Relaxed structures: VCo3

In VCo3, one V atom in 8 was replaced by Ru, Pt or Au. All runs used one cell of 32 atoms, in which the atoms and the lattice relaxed.

VCo3 (Pm-3m), relaxed in rMS-RPBEl (VASP):
{"group": "Pm-3m", "cell": {"a": 3.483}, "sites": [["Co", "3c", 0, 0.5, 0.5], ["V", "1a", 0, 0, 0]]}

Ru substituting for V in VCo3 (Pm-3m), 1 in 8, relaxed in r2SCAN (our DFT code):
{"group": "Pm-3m", "cell": {"a": 6.965}, "sites": [["Co", "12i", 0, 0.2498, 0.2498], ["Co", "12j", 0.2503, 0.2503, 0.5], ["Ru", "1a", 0, 0, 0], ["V", "1b", 0.5, 0.5, 0.5], ["V", "3c", 0, 0.5, 0.5], ["V", "3d", 0, 0, 0.5]]}

Ru substituting for V in VCo3 (Pm-3m), 1 in 8, relaxed in PBEsol (our DFT code):
{"group": "Pm-3m", "cell": {"a": 6.945}, "sites": [["Co", "12i", 0, 0.2498, 0.2498], ["Co", "12j", 0.2503, 0.2503, 0.5], ["Ru", "1a", 0, 0, 0], ["V", "1b", 0.5, 0.5, 0.5], ["V", "3c", 0, 0.5, 0.5], ["V", "3d", 0, 0, 0.5]]}

Ru substituting for V in VCo3 (Pm-3m), 1 in 8, relaxed in rMS-RPBEl (VASP):
{"group": "Pm-3m", "cell": {"a": 6.979}, "sites": [["Co", "12i", 0, 0.2497, 0.2497], ["Co", "12j", 0.2503, 0.2503, 0.5], ["Ru", "1a", 0, 0, 0], ["V", "1b", 0.5, 0.5, 0.5], ["V", "3c", 0, 0.5, 0.5], ["V", "3d", 0, 0, 0.5]]}

Ru substituting for V in VCo3 (Pm-3m), 1 in 8, relaxed in r2SCAN+SOC (our DFT code):
{"group": "Pm-3m", "cell": {"a": 6.965}, "sites": [["Co", "12i", 0, 0.2498, 0.2498], ["Co", "12j", 0.2503, 0.2503, 0.5], ["Ru", "1a", 0, 0, 0], ["V", "1b", 0.5, 0.5, 0.5], ["V", "3c", 0, 0.5, 0.5], ["V", "3d", 0, 0, 0.5]]}

Ru substituting for V in VCo3 (Pm-3m), 1 in 8, relaxed in HSE06 (our DFT code):
{"group": "Pm-3m", "cell": {"a": 6.927}, "sites": [["Co", "12i", 0, 0.2502, 0.2502], ["Co", "12j", 0.2509, 0.2509, 0.5], ["Ru", "1a", 0, 0, 0], ["V", "1b", 0.5, 0.5, 0.5], ["V", "3c", 0, 0.5, 0.5], ["V", "3d", 0, 0, 0.5]]}

Pt substituting for V in VCo3 (Pm-3m), 1 in 8, relaxed in r2SCAN (our DFT code):
{"group": "Pm-3m", "cell": {"a": 6.98}, "sites": [["Co", "12i", 0, 0.2532, 0.2532], ["Co", "12j", 0.2509, 0.2509, 0.5], ["Pt", "1a", 0, 0, 0], ["V", "1b", 0.5, 0.5, 0.5], ["V", "3c", 0, 0.5, 0.5], ["V", "3d", 0, 0, 0.5]]}

Pt substituting for V in VCo3 (Pm-3m), 1 in 8, relaxed in PBEsol (our DFT code):
{"group": "Pm-3m", "cell": {"a": 6.959}, "sites": [["Co", "12i", 0, 0.253, 0.253], ["Co", "12j", 0.2509, 0.2509, 0.5], ["Pt", "1a", 0, 0, 0], ["V", "1b", 0.5, 0.5, 0.5], ["V", "3c", 0, 0.5, 0.5], ["V", "3d", 0, 0, 0.5]]}

Pt substituting for V in VCo3 (Pm-3m), 1 in 8, relaxed in rMS-RPBEl (VASP):
{"group": "Pm-3m", "cell": {"a": 6.992}, "sites": [["Co", "12i", 0, 0.2527, 0.2527], ["Co", "12j", 0.2508, 0.2508, 0.5], ["Pt", "1a", 0, 0, 0], ["V", "1b", 0.5, 0.5, 0.5], ["V", "3c", 0, 0.5, 0.5], ["V", "3d", 0, 0, 0.5]]}

Pt substituting for V in VCo3 (Pm-3m), 1 in 8, relaxed in r2SCAN+SOC (our DFT code):
{"group": "Pm-3m", "cell": {"a": 6.98}, "sites": [["Co", "12i", 0, 0.2531, 0.2531], ["Co", "12j", 0.2509, 0.2509, 0.5], ["Pt", "1a", 0, 0, 0], ["V", "1b", 0.5, 0.5, 0.5], ["V", "3c", 0, 0.5, 0.5], ["V", "3d", 0, 0, 0.5]]}

Pt substituting for V in VCo3 (Pm-3m), 1 in 8, relaxed in HSE06 (our DFT code):
{"group": "Pm-3m", "cell": {"a": 6.948}, "sites": [["Co", "12i", 0, 0.2547, 0.2547], ["Co", "12j", 0.2508, 0.2508, 0.5], ["Pt", "1a", 0, 0, 0], ["V", "1b", 0.5, 0.5, 0.5], ["V", "3c", 0, 0.5, 0.5], ["V", "3d", 0, 0, 0.5]]}

Au substituting for V in VCo3 (Pm-3m), 1 in 8, relaxed in r2SCAN (our DFT code):
{"group": "Pm-3m", "cell": {"a": 6.993}, "sites": [["Au", "1a", 0, 0, 0], ["Co", "12i", 0, 0.2562, 0.2562], ["Co", "12j", 0.2511, 0.2511, 0.5], ["V", "1b", 0.5, 0.5, 0.5], ["V", "3c", 0, 0.5, 0.5], ["V", "3d", 0, 0, 0.5]]}

Au substituting for V in VCo3 (Pm-3m), 1 in 8, relaxed in PBEsol (our DFT code):
{"group": "Pm-3m", "cell": {"a": 6.972}, "sites": [["Au", "1a", 0, 0, 0], ["Co", "12i", 0, 0.2559, 0.2559], ["Co", "12j", 0.2511, 0.2511, 0.5], ["V", "1b", 0.5, 0.5, 0.5], ["V", "3c", 0, 0.5, 0.5], ["V", "3d", 0, 0, 0.5]]}

Au substituting for V in VCo3 (Pm-3m), 1 in 8, relaxed in LDA (VASP):
{"group": "Pm-3m", "cell": {"a": 6.909}, "sites": [["Au", "1a", 0, 0, 0], ["Co", "12i", 0, 0.2559, 0.2559], ["Co", "12j", 0.2512, 0.2512, 0.5], ["V", "1b", 0.5, 0.5, 0.5], ["V", "3c", 0, 0.5, 0.5], ["V", "3d", 0, 0, 0.5]]}

Au substituting for V in VCo3 (Pm-3m), 1 in 8, relaxed in rMS-RPBEl (VASP):
{"group": "Pm-3m", "cell": {"a": 7.006}, "sites": [["Au", "1a", 0, 0, 0], ["Co", "12i", 0, 0.2556, 0.2556], ["Co", "12j", 0.2509, 0.2509, 0.5], ["V", "1b", 0.5, 0.5, 0.5], ["V", "3c", 0, 0.5, 0.5], ["V", "3d", 0, 0, 0.5]]}

Au substituting for V in VCo3 (Pm-3m), 1 in 8, relaxed in r2SCAN+SOC (our DFT code):
{"group": "Pm-3m", "cell": {"a": 6.991}, "sites": [["Au", "1a", 0, 0, 0], ["Co", "12i", 0, 0.2559, 0.2559], ["Co", "12j", 0.2511, 0.2511, 0.5], ["V", "1b", 0.5, 0.5, 0.5], ["V", "3c", 0, 0.5, 0.5], ["V", "3d", 0, 0, 0.5]]}

Au substituting for V in VCo3 (Pm-3m), 1 in 8, relaxed in HSE06 (our DFT code):
{"group": "Pm-3m", "cell": {"a": 6.964}, "sites": [["Au", "1a", 0, 0, 0], ["Co", "12i", 0, 0.2574, 0.2574], ["Co", "12j", 0.2511, 0.2511, 0.5], ["V", "1b", 0.5, 0.5, 0.5], ["V", "3c", 0, 0.5, 0.5], ["V", "3d", 0, 0, 0.5]]}

Au substituting for V in VCo3 (Pm-3m), 1 in 8, relaxed in HSE03 (our DFT code):
{"group": "Pm-3m", "cell": {"a": 6.969}, "sites": [["Au", "1a", 0, 0, 0], ["Co", "12i", 0, 0.2574, 0.2574], ["Co", "12j", 0.251, 0.251, 0.5], ["V", "1b", 0.5, 0.5, 0.5], ["V", "3c", 0, 0.5, 0.5], ["V", "3d", 0, 0, 0.5]]}
